Tetragonal Li4Ti4Pt4AlGa3 from first principles

This crystal was modelled from LiZrPtGa (F-43m) by replacing Zr by Ti, then rearranging the Li and Pt atoms into a pattern of space group P4/nmm, then replacing 25% of the Ga by Al in an ordered pattern.

VASP relaxed the cell in r2SCAN, with PBE PAW potentials (Li_sv, Al, Ti_sv, Ga_d, Pt), a 520 eV cutoff, Gaussian smearing of 0.1 eV. That geometry also served for the hybrid HSE06 (VASP).

Computing times, on virtual CPUs of a shared Intel Xeon server
Method | k-points | One run
r2SCAN (VASP) | 6×6×6 | not given
r2SCAN (GPAW) | 6×6×6 | 3.8 min on 8 CPUs
TM (VASP) | 6×6×6 | not given
HSE06 (VASP) | 6×6×6 | not given
One run is the wall time to compute the 16-atom cell from scratch, at fixed geometry with those k-points, plus any analysis of its bands, orbitals and charges, which differs between methods. HSE06 (VASP) takes its exact exchange from every second k-point along each axis.

A machine-learned potential finds that this structure, once disturbed, distorts and gains at least 76 meV per atom. HSE06 tends to make a metal's bands too wide and its moments too large, so a GGA is often nearer to measurement. The density of states is a broadened average over interpolated bands, and can be 20% or more from the value at the Fermi level itself.

The crystal is tetragonal (I4mm). Its primitive cell in POSCAR format:
Li4Ti4Pt4AlGa3
1.0
0 0 6.5283
0 6.5283 0
-5.6517 -3.2642 -3.2642
Li Pt Al Ga Ti
4 4 1 3 4
Direct
0.9995 0.9995 0.0017
0.5022 0.5022 0.0017
0.5022 0.9995 0.0017
0.9995 0.5022 0.0017
0.2473 0.7551 0.5024
0.7551 0.2473 0.5024
0.7551 0.7551 0.5024
0.2473 0.2473 0.5024
0.1331 0.1331 0.7663
0.6382 0.6382 0.7763
0.8604 0.3604 0.2208
0.3604 0.8604 0.2208
0.8867 0.8867 0.2735
0.3939 0.3939 0.2879
0.1095 0.6095 0.719
0.6095 0.1095 0.719

At 0 K, the machine-learned potential PET-OMAD-S finds it unstable, with imaginary vibration at the zone centre (down to 90i cm⁻¹).

Formation energy (eV/atom): r2SCAN gives −0.582
Volume per atom (Å³): r2SCAN gives 15.05
Density of states within 0.4 eV of E_F (states/eV per atom): r2SCAN gives 0.42, HSE06 gives 0.31

It has no band gap in r2SCAN, and the states at the Fermi level are mainly Ti d and Pt d. It has none in HSE06 either.